Relaxed structures: Cs2PuO2Cl4

The amount of N in Cs2PuO2Cl4 was varied, by putting it in place of one O atom in cells of 54, 36 and 18 atoms. In each cell the atoms and the lattice relaxed.

Cs2PuO2Cl4 (C2/m), spin-polarized, relaxed in PBEsol (our DFT code):
{"group": "C2/m", "cell": {"a": 12.209, "b": 7.439, "c": 5.942, "beta": 95.87}, "sites": [["Cl", "8j", 0.1001, 0.2544, 0.2512], ["Cs", "4i", 0.1553, 0.5, 0.7606], ["O", "4i", 0.1141, 0, 0.8439], ["Pu", "2a", 0, 0, 0]]}

Cs2PuO2Cl4 (C2/m), spin-polarized, relaxed in r2SCAN (VASP) (doubtful: the cells may be in different spin or electronic states, so their differences needn't come from the stated change):
{"group": "C2/m", "cell": {"a": 12.366, "b": 7.487, "c": 6.008, "beta": 96.93}, "sites": [["Cl", "8j", 0.0979, 0.2526, 0.2574], ["Cs", "4i", 0.1568, 0.5, 0.7672], ["O", "4i", 0.1134, 0, 0.8479], ["Pu", "2a", 0, 0, 0]]}

N substituting for O in Cs2PuO2Cl4 (C2/m), 12.5% N, spin-polarized, relaxed in PBEsol (our DFT code):
36
Lattice="-0.6729 7.3789 5.9418 -0.6729 -7.3789 5.9418 12.2438 0 -0.1363" pbc="T T T"
O 10.757 0 0.769
Cs 4.061 0 1.334
Cl 7.175 -1.803 1.427
Cl 7.175 1.803 1.427
Cl 10.505 -5.48 4.312
Cl 10.577 -1.854 4.311
Cl 10.577 1.854 4.311
Cl 10.505 5.48 4.312
Cl 4.433 -1.802 4.352
Cl 4.433 1.802 4.352
Cs 1.405 -3.575 4.542
Cs 7.533 0 4.475
Cs 1.405 3.575 4.542
O 6.961 -3.705 4.963
O 6.961 3.705 4.963
N 0.81 0 5.149
Pu 5.456 -3.692 5.861
Pu 5.456 3.692 5.861
Pu -0.679 0 5.992
O 10.03 0 6.726
O 3.951 -3.676 6.759
O 3.951 3.676 6.759
Cs 9.497 -3.682 7.227
Cs 3.355 0 7.243
Cs 9.497 3.682 7.227
Cl 0.392 -5.482 7.4
Cl 6.505 -1.809 7.362
Cl 6.505 1.809 7.362
Cl 0.392 5.482 7.4
Cl 0.31 -1.866 7.512
Cl 0.31 1.866 7.512
Cl 3.714 -1.814 10.301
Cl 3.714 1.814 10.301
Cs 6.826 0 10.378
O 0.141 0 10.941
Pu 10.899 0 11.727

N substituting for O in Cs2PuO2Cl4 (C2/m), 12.5% N, spin-polarized, relaxed in r2SCAN (VASP) (doubtful: the cells may be in different spin or electronic states, so their differences needn't come from the stated change):
36
Lattice="-0.584 7.5498 5.9261 -0.584 -7.5498 5.9261 12.3432 0 0.0585" pbc="T T T"
O 10.857 0 0.994
Cs 4.106 0 1.44
Cl 7.259 -1.864 1.528
Cl 7.259 1.864 1.528
Cl 4.538 -1.867 4.437
Cl 4.538 1.867 4.437
Cl 10.656 -5.624 4.497
Cs 1.491 -3.678 4.521
Cl 10.734 -1.871 4.482
Cl 10.734 1.871 4.482
Cs 1.491 3.678 4.521
Cl 10.656 5.624 4.497
Cs 7.668 0 4.557
O 7.101 -3.789 5.027
O 7.101 3.789 5.027
N 0.897 0 5.094
Pu 5.593 -3.781 5.945
Pu 5.593 3.781 5.945
Pu -0.586 0 5.964
O 4.086 -3.77 6.863
O 10.234 0 6.919
O 4.086 3.77 6.863
Cs 3.499 0 7.331
Cl 0.514 -5.623 7.383
Cs 9.687 -3.759 7.407
Cl 6.67 -1.873 7.449
Cl 6.67 1.873 7.449
Cs 9.687 3.759 7.407
Cl 0.514 5.623 7.383
Cl 0.433 -1.879 7.491
Cl 0.433 1.879 7.491
Cl 3.91 -1.874 10.366
Cs 7.059 0 10.444
Cl 3.91 1.874 10.366
O 0.318 0 10.887
Pu 11.175 0 11.895

N substituting for O in Cs2PuO2Cl4 (C2/m), 25% N, spin-polarized, relaxed in PBEsol (our DFT code):
18
Lattice="0 -7.3299 0 -5.409 3.665 -5.8615 6.8482 -3.665 -6.0931" pbc="T T T"
Cl 2.469 -5.448 -10.449
Cl 2.469 -1.882 -10.449
Cl -0.264 -5.474 -7.502
Cl -0.264 -1.856 -7.502
Cs 2.809 -3.665 -7.418
Cs -3.314 0 -7.235
N 2.211 -7.33 -6.803
O -3.882 -3.665 -6.748
Pu 0.72 -7.33 -5.965
O 5.337 -3.665 -5.224
O -0.815 0 -5.093
Cs 4.744 -7.33 -4.75
Cs -1.38 -3.665 -4.528
Cl 1.708 -5.466 -4.44
Cl 1.708 -1.864 -4.44
Cl -1.015 -5.455 -1.53
Cl -1.015 -1.875 -1.53
Pu 0.008 -7.33 -0.009

N substituting for O in Cs2PuO2Cl4 (C2/m), 25% N, spin-polarized, relaxed in r2SCAN (VASP) (doubtful: the cells may be in different spin or electronic states, so their differences needn't come from the stated change):
18
Lattice="0 -7.4874 0 -5.5349 3.7437 -5.9236 6.8418 -3.7437 -6.0047" pbc="T T T"
Cl 2.366 -5.582 -10.418
Cl 2.366 -1.905 -10.418
Cl -0.365 -5.61 -7.493
Cl -0.365 -1.878 -7.493
Cs 2.753 -3.744 -7.399
Cs -3.436 0 -7.296
N 2.142 -7.487 -6.822
O -4.004 -3.744 -6.825
Pu 0.656 -7.487 -5.958
O 5.325 -3.744 -5.114
O -0.871 0 -5.065
Cs 4.738 -7.487 -4.654
Cs -1.456 -3.744 -4.519
Cl 1.673 -5.606 -4.427
Cl 1.673 -1.882 -4.427
Cl -1.046 -5.59 -1.529
Cl -1.046 -1.897 -1.529
Pu 0.007 -7.487 -0.005
